Relaxed structures: LiLuNiSn

In LiLuNiSn, every Ni atom was replaced by Pd or Pt. Each began in the structure of LiLuNiSn, and the atoms and the lattice relaxed within its symmetry.

LiLuNiSn (F-43m), relaxed in SG4 (VASP):
{"group": "F-43m", "cell": {"a": 6.389}, "sites": [["Li", "4a", 0, 0, 0], ["Lu", "4d", 0.25, 0.25, 0.75], ["Ni", "4b", 0, 0, 0.5], ["Sn", "4c", 0.25, 0.25, 0.25]]}

LiLuNiSn (F-43m), relaxed in HISS+SOC (our DFT code):
{"group": "F-43m", "cell": {"a": 6.412}, "sites": [["Li", "4a", 0, 0, 0], ["Lu", "4c", 0.25, 0.25, 0.25], ["Ni", "4b", 0, 0, 0.5], ["Sn", "4d", 0.25, 0.25, 0.75]]}

LiLuPdSn (F-43m), relaxed in PBEsol (GPAW):
{"group": "F-43m", "cell": {"a": 6.575}, "sites": [["Li", "4a", 0, 0, 0], ["Lu", "4d", 0.25, 0.25, 0.75], ["Pd", "4b", 0, 0, 0.5], ["Sn", "4c", 0.25, 0.25, 0.25]]}

LiLuPdSn (F-43m), relaxed in r2SCAN (our DFT code):
{"group": "F-43m", "cell": {"a": 6.621}, "sites": [["Li", "4a", 0, 0, 0], ["Lu", "4c", 0.25, 0.25, 0.25], ["Pd", "4b", 0, 0, 0.5], ["Sn", "4d", 0.25, 0.25, 0.75]]}

LiLuPdSn (F-43m), relaxed in LDA (our DFT code):
{"group": "F-43m", "cell": {"a": 6.493}, "sites": [["Li", "4a", 0, 0, 0], ["Lu", "4c", 0.25, 0.25, 0.25], ["Pd", "4b", 0, 0, 0.5], ["Sn", "4d", 0.25, 0.25, 0.75]]}

LiLuPdSn (F-43m), relaxed in SG4 (VASP):
{"group": "F-43m", "cell": {"a": 6.579}, "sites": [["Li", "4a", 0, 0, 0], ["Lu", "4d", 0.25, 0.25, 0.75], ["Pd", "4b", 0, 0, 0.5], ["Sn", "4c", 0.25, 0.25, 0.25]]}

LiLuPdSn (F-43m), relaxed in r2SCAN+rVV10 (our DFT code):
{"group": "F-43m", "cell": {"a": 6.593}, "sites": [["Li", "4a", 0, 0, 0], ["Lu", "4c", 0.25, 0.25, 0.25], ["Pd", "4b", 0, 0, 0.5], ["Sn", "4d", 0.25, 0.25, 0.75]]}

LiLuPdSn (F-43m), relaxed in HISS+SOC (our DFT code):
{"group": "F-43m", "cell": {"a": 6.617}, "sites": [["Li", "4a", 0, 0, 0], ["Lu", "4c", 0.25, 0.25, 0.25], ["Pd", "4b", 0, 0, 0.5], ["Sn", "4d", 0.25, 0.25, 0.75]]}

LiLuPtSn (F-43m), relaxed in PBEsol (GPAW):
{"group": "F-43m", "cell": {"a": 6.571}, "sites": [["Li", "4a", 0, 0, 0], ["Lu", "4d", 0.25, 0.25, 0.75], ["Pt", "4b", 0, 0, 0.5], ["Sn", "4c", 0.25, 0.25, 0.25]]}

LiLuPtSn (F-43m), relaxed in r2SCAN (our DFT code):
{"group": "F-43m", "cell": {"a": 6.611}, "sites": [["Li", "4a", 0, 0, 0], ["Lu", "4d", 0.25, 0.25, 0.75], ["Pt", "4b", 0, 0, 0.5], ["Sn", "4c", 0.25, 0.25, 0.25]]}

LiLuPtSn (F-43m), relaxed in LDA (our DFT code):
{"group": "F-43m", "cell": {"a": 6.499}, "sites": [["Li", "4a", 0, 0, 0], ["Lu", "4c", 0.25, 0.25, 0.25], ["Pt", "4b", 0, 0, 0.5], ["Sn", "4d", 0.25, 0.25, 0.75]]}

LiLuPtSn (F-43m), relaxed in SG4 (VASP):
{"group": "F-43m", "cell": {"a": 6.571}, "sites": [["Li", "4a", 0, 0, 0], ["Lu", "4c", 0.25, 0.25, 0.25], ["Pt", "4b", 0, 0, 0.5], ["Sn", "4d", 0.25, 0.25, 0.75]]}

LiLuPtSn (F-43m), relaxed in r2SCAN+rVV10 (our DFT code):
{"group": "F-43m", "cell": {"a": 6.584}, "sites": [["Li", "4a", 0, 0, 0], ["Lu", "4c", 0.25, 0.25, 0.25], ["Pt", "4b", 0, 0, 0.5], ["Sn", "4d", 0.25, 0.25, 0.75]]}

LiLuPtSn (F-43m), relaxed in HISS+SOC (our DFT code):
{"group": "F-43m", "cell": {"a": 6.586}, "sites": [["Li", "4a", 0, 0, 0], ["Lu", "4d", 0.25, 0.25, 0.75], ["Pt", "4b", 0, 0, 0.5], ["Sn", "4c", 0.25, 0.25, 0.25]]}

LiLuPdSn (F-43m), held on the lattice of LiLuNiSn, relaxed in HSE06 (our DFT code):
{"group": "F-43m", "cell": {"a": 6.438}, "sites": [["Li", "4a", 0, 0, 0], ["Lu", "4d", 0.25, 0.25, 0.75], ["Pd", "4b", 0, 0, 0.5], ["Sn", "4c", 0.25, 0.25, 0.25]]}

LiLuPdSn (F-43m), held on the lattice of LiLuNiSn, relaxed in PBEsol (GPAW):
{"group": "F-43m", "cell": {"a": 6.379}, "sites": [["Li", "4a", 0, 0, 0], ["Lu", "4c", 0.25, 0.25, 0.25], ["Pd", "4b", 0, 0, 0.5], ["Sn", "4d", 0.25, 0.25, 0.75]]}

LiLuPdSn (F-43m), held on the lattice of LiLuNiSn, relaxed in r2SCAN (our DFT code):
{"group": "F-43m", "cell": {"a": 6.42}, "sites": [["Li", "4a", 0, 0, 0], ["Lu", "4d", 0.25, 0.25, 0.75], ["Pd", "4b", 0, 0, 0.5], ["Sn", "4c", 0.25, 0.25, 0.25]]}

LiLuPdSn (F-43m), held on the lattice of LiLuNiSn, relaxed in LDA (our DFT code):
{"group": "F-43m", "cell": {"a": 6.292}, "sites": [["Li", "4a", 0, 0, 0], ["Lu", "4c", 0.25, 0.25, 0.25], ["Pd", "4b", 0, 0, 0.5], ["Sn", "4d", 0.25, 0.25, 0.75]]}

LiLuPdSn (F-43m), held on the lattice of LiLuNiSn, relaxed in SG4 (VASP):
{"group": "F-43m", "cell": {"a": 6.389}, "sites": [["Li", "4a", 0, 0, 0], ["Lu", "4c", 0.25, 0.25, 0.25], ["Pd", "4b", 0, 0, 0.5], ["Sn", "4d", 0.25, 0.25, 0.75]]}

LiLuPdSn (F-43m), held on the lattice of LiLuNiSn, relaxed in r2SCAN+rVV10 (our DFT code):
{"group": "F-43m", "cell": {"a": 6.393}, "sites": [["Li", "4a", 0, 0, 0], ["Lu", "4d", 0.25, 0.25, 0.75], ["Pd", "4b", 0, 0, 0.5], ["Sn", "4c", 0.25, 0.25, 0.25]]}

LiLuPdSn (F-43m), held on the lattice of LiLuNiSn, relaxed in HISS+SOC (our DFT code):
{"group": "F-43m", "cell": {"a": 6.412}, "sites": [["Li", "4a", 0, 0, 0], ["Lu", "4d", 0.25, 0.25, 0.75], ["Pd", "4b", 0, 0, 0.5], ["Sn", "4c", 0.25, 0.25, 0.25]]}
